Relaxed structures: NaPtInPb

Films of NaPtInPb with (110) faces were cut to different thicknesses. Each has the bulk's composition, and bare surfaces. The in-plane lattice was held at the bulk's, and all atoms relaxed.

The (110) surface of NaPtInPb (F-43m), 4.9 Å film, relaxed in PBEsol (GPAW):
8
Lattice="6.8686 0 0 0 4.8568 0 0 0 15.43" pbc="T T F"
Na 3.753 2.428 5.766
Pb 1.394 0 6.145
In 5.404 0 6.961
Pt 6.621 2.428 7.047
Pt 3.187 0 8.383
In 1.969 2.428 8.469
Pb 4.828 2.428 9.285
Na 0.319 0 9.664

The (110) surface of NaPtInPb (F-43m), 7.3 Å film, relaxed in PBEsol (GPAW):
12
Lattice="6.8686 0 0 0 4.8568 0 0 0 17.8599" pbc="T T F"
Na 3.575 2.428 5.444
Pb 1.646 0 6.414
In 5.235 0 6.538
Pt 6.83 2.428 6.913
Na 0.035 0 8.93
Pt 3.309 0 8.93
In 1.838 2.428 8.93
Pb 4.893 2.428 8.93
Pt 6.83 2.428 10.947
In 5.235 0 11.322
Pb 1.646 0 11.446
Na 3.575 2.428 12.416

The (110) surface of NaPtInPb (F-43m), 9.7 Å film, relaxed in PBEsol (GPAW):
16
Lattice="6.8686 0 0 0 4.8568 0 0 0 20.2899" pbc="T T F"
Na 3.761 2.428 5.394
In 5.765 0 5.981
Pb 1.934 0 6.648
Pt 6.802 2.428 6.807
Pb 4.738 2.428 8.715
Na 6.635 0 8.887
In 1.583 2.428 8.939
Pt 3.124 0 9.265
Pt 6.559 2.428 11.025
In 5.018 0 11.351
Na 3.2 2.428 11.403
Pb 1.304 0 11.575
Pt 3.368 0 13.483
Pb 5.368 2.428 13.642
In 2.331 2.428 14.308
Na 0.326 0 14.896
